Relaxed structures: KNaBeGeCl6

In KNaBeGeCl6, every Cl atom was replaced by F, Br or I. Each began in the structure of KNaBeGeCl6, and the atoms and the lattice relaxed within its symmetry.

KNaBeGeCl6 (R3), relaxed in r2SCAN (VASP):
{"group": "R3", "cell": {"a": 6.754, "c": 21.271}, "sites": [["Be", "3a", 0, 0, 0.7514], ["Cl", "9b", 0.011, 0.7044, 0.2708], ["Cl", "9b", 0.0294, 0.4059, 0.4216], ["Ge", "3a", 0, 0, 0.2158], ["K", "3a", 0, 0, 0.5021], ["Na", "3a", 0, 0, 0.0043]]}

KNaBeGeCl6 (R3), relaxed in PBEsol (GPAW):
{"group": "R3", "cell": {"a": 6.785, "c": 20.603}, "sites": [["Be", "3a", 0, 0, 0.2459], ["Cl", "9b", 0.0443, 0.6886, 0.3962], ["Cl", "9b", 0.0825, 0.3576, 0.9082], ["Ge", "3a", 0, 0, 0.7874], ["K", "3a", 0, 0, 0.5012], ["Na", "3a", 0, 0, 0.0011]]}

KNaBeGeF6 (R3), relaxed in PBEsol (GPAW):
{"group": "R3", "cell": {"a": 5.635, "c": 17.56}, "sites": [["Be", "3a", 0, 0, 0.2572], ["F", "9b", 0.0495, 0.6702, 0.3897], ["F", "9b", 0.0945, 0.3835, 0.9158], ["Ge", "3a", 0, 0, 0.7775], ["K", "3a", 0, 0, 0.5094], ["Na", "3a", 0, 0, 0.9885]]}

KNaBeGeBr6 (R3), relaxed in PBEsol (GPAW):
{"group": "R3", "cell": {"a": 7.179, "c": 21.457}, "sites": [["Be", "3a", 0, 0, 0.2432], ["Br", "9b", 0.0464, 0.6993, 0.3962], ["Br", "9b", 0.0828, 0.3478, 0.906], ["Ge", "3a", 0, 0, 0.7887], ["K", "3a", 0, 0, 0.5034], ["Na", "3a", 0, 0, 0.0069]]}

KNaBeGeBr6 (R3), relaxed in HSE06 (VASP):
{"group": "R3", "cell": {"a": 7.236, "c": 22.935}, "sites": [["Be", "3a", 0, 0, 0.755], ["Br", "9b", 0.0148, 0.7058, 0.2686], ["Br", "9b", 0.025, 0.4066, 0.4241], ["Ge", "3a", 0, 0, 0.2149], ["K", "3a", 0, 0, 0.502], ["Na", "3a", 0, 0, 0.0009]]}

KNaBeGeI6 (R3), relaxed in PBEsol (GPAW):
{"group": "R3", "cell": {"a": 7.765, "c": 22.396}, "sites": [["Be", "3a", 0, 0, 0.2393], ["Ge", "3a", 0, 0, 0.7914], ["I", "9b", 0.0494, 0.7075, 0.3961], ["I", "9b", 0.08, 0.339, 0.9035], ["K", "3a", 0, 0, 0.5055], ["Na", "3a", 0, 0, 0.0138]]}

KNaBeGeI6 (R3), relaxed in HSE06 (VASP):
{"group": "R3", "cell": {"a": 7.834, "c": 24.239}, "sites": [["Be", "3a", 0, 0, 0.242], ["Ge", "3a", 0, 0, 0.7873], ["I", "9b", 0.0397, 0.6869, 0.3989], ["I", "9b", 0.0704, 0.3493, 0.907], ["K", "3a", 0, 0, 0.4989], ["Na", "3a", 0, 0, 0.0032]]}

KNaBeGeBr6 (R3), held on the lattice of KNaBeGeCl6, relaxed in r2SCAN (VASP):
{"group": "R3", "cell": {"a": 6.754, "c": 21.269}, "sites": [["Be", "3a", 0, 0, 0.7517], ["Br", "9b", 0.0078, 0.6446, 0.939], ["Br", "9b", 0.0108, 0.3844, 0.4222], ["Ge", "3a", 0, 0, 0.2117], ["K", "3a", 0, 0, 0.5029], ["Na", "3a", 0, 0, 0.0012]]}

KNaBeGeBr6 (R3), held on the lattice of KNaBeGeCl6, relaxed in PBEsol (GPAW):
{"group": "R3", "cell": {"a": 6.786, "c": 20.607}, "sites": [["Be", "3a", 0, 0, 0.2483], ["Br", "9b", 0.0028, 0.6206, 0.0585], ["Br", "9b", 0.072, 0.3337, 0.9071], ["Ge", "3a", 0, 0, 0.7889], ["K", "3a", 0, 0, 0.5053], ["Na", "3a", 0, 0, 0.0096]]}

KNaBeGeBr6 (R3), held on the lattice of KNaBeGeCl6, relaxed in HSE06 (VASP):
{"group": "R3", "cell": {"a": 6.817, "c": 22.007}, "sites": [["Be", "3a", 0, 0, 0.2476], ["Br", "9b", 0.0343, 0.6923, 0.3951], ["Br", "9b", 0.0572, 0.3448, 0.9105], ["Ge", "3a", 0, 0, 0.7867], ["K", "3a", 0, 0, 0.4982], ["Na", "3a", 0, 0, 0.9998]]}
